Relaxed structures: In4Al3P4Sb3

In In4Al3P4Sb3, every P atom was replaced by N or As. Each began in the structure of In4Al3P4Sb3, and the atoms and the lattice relaxed within its symmetry.

In4Al3P4Sb3 (R3m), relaxed in PBEsol (VASP):
{"group": "R3m", "cell": {"a": 4.235, "c": 72.752}, "sites": [["Al", "3a", 0, 0, 0.4264], ["Al", "3a", 0, 0, 0.577], ["Al", "3a", 0, 0, 0.9977], ["In", "3a", 0, 0, 0.146], ["In", "3a", 0, 0, 0.2872], ["In", "3a", 0, 0, 0.7079], ["In", "3a", 0, 0, 0.8585], ["P", "3a", 0, 0, 0.0301], ["P", "3a", 0, 0, 0.1807], ["P", "3a", 0, 0, 0.3225], ["P", "3a", 0, 0, 0.6094], ["Sb", "3a", 0, 0, 0.4628], ["Sb", "3a", 0, 0, 0.7466], ["Sb", "3a", 0, 0, 0.8972]]}

In4Al3N4Sb3 (R3m), unstable to distortion according to a learned potential, relaxed in PBEsol (VASP):
{"group": "R3m", "cell": {"a": 3.515, "c": 77.094}, "sites": [["Al", "3a", 0, 0, 0.4203], ["Al", "3a", 0, 0, 0.5915], ["Al", "3a", 0, 0, 0.9936], ["In", "3a", 0, 0, 0.1599], ["In", "3a", 0, 0, 0.2922], ["In", "3a", 0, 0, 0.6942], ["In", "3a", 0, 0, 0.8647], ["N", "3a", 0, 0, 0.0179], ["N", "3a", 0, 0, 0.1904], ["N", "3a", 0, 0, 0.3204], ["N", "3a", 0, 0, 0.6154], ["Sb", "3a", 0, 0, 0.4547], ["Sb", "3a", 0, 0, 0.7314], ["Sb", "3a", 0, 0, 0.9036]]}

In4Al3As4Sb3 (R3m), relaxed in PBEsol (VASP):
{"group": "R3m", "cell": {"a": 4.325, "c": 74.104}, "sites": [["Al", "3a", 0, 0, 0.0017], ["Al", "3a", 0, 0, 0.4247], ["Al", "3a", 0, 0, 0.5732], ["As", "3a", 0, 0, 0.3916], ["As", "3a", 0, 0, 0.6773], ["As", "3a", 0, 0, 0.82], ["As", "3a", 0, 0, 0.9685], ["In", "3a", 0, 0, 0.1416], ["In", "3a", 0, 0, 0.2901], ["In", "3a", 0, 0, 0.7131], ["In", "3a", 0, 0, 0.8554], ["Sb", "3a", 0, 0, 0.1035], ["Sb", "3a", 0, 0, 0.252], ["Sb", "3a", 0, 0, 0.5374]]}

In4Al3As4Sb3 (R3m), held on the lattice of In4Al3P4Sb3, relaxed in r2SCAN (VASP):
{"group": "R3m", "cell": {"a": 4.25, "c": 73.026}, "sites": [["Al", "3a", 0, 0, 0.0017], ["Al", "3a", 0, 0, 0.4246], ["Al", "3a", 0, 0, 0.5733], ["As", "3a", 0, 0, 0.3916], ["As", "3a", 0, 0, 0.6772], ["As", "3a", 0, 0, 0.82], ["As", "3a", 0, 0, 0.9687], ["In", "3a", 0, 0, 0.1415], ["In", "3a", 0, 0, 0.2901], ["In", "3a", 0, 0, 0.713], ["In", "3a", 0, 0, 0.8554], ["Sb", "3a", 0, 0, 0.1035], ["Sb", "3a", 0, 0, 0.2521], ["Sb", "3a", 0, 0, 0.5376]]}

In4Al3As4Sb3 (R3m), held on the lattice of In4Al3P4Sb3, relaxed in PBEsol (VASP):
{"group": "R3m", "cell": {"a": 4.235, "c": 72.752}, "sites": [["Al", "3a", 0, 0, 0.0019], ["Al", "3a", 0, 0, 0.4246], ["Al", "3a", 0, 0, 0.5733], ["As", "3a", 0, 0, 0.3914], ["As", "3a", 0, 0, 0.6771], ["As", "3a", 0, 0, 0.8199], ["As", "3a", 0, 0, 0.9687], ["In", "3a", 0, 0, 0.1414], ["In", "3a", 0, 0, 0.2902], ["In", "3a", 0, 0, 0.7129], ["In", "3a", 0, 0, 0.8552], ["Sb", "3a", 0, 0, 0.1035], ["Sb", "3a", 0, 0, 0.2522], ["Sb", "3a", 0, 0, 0.5376]]}
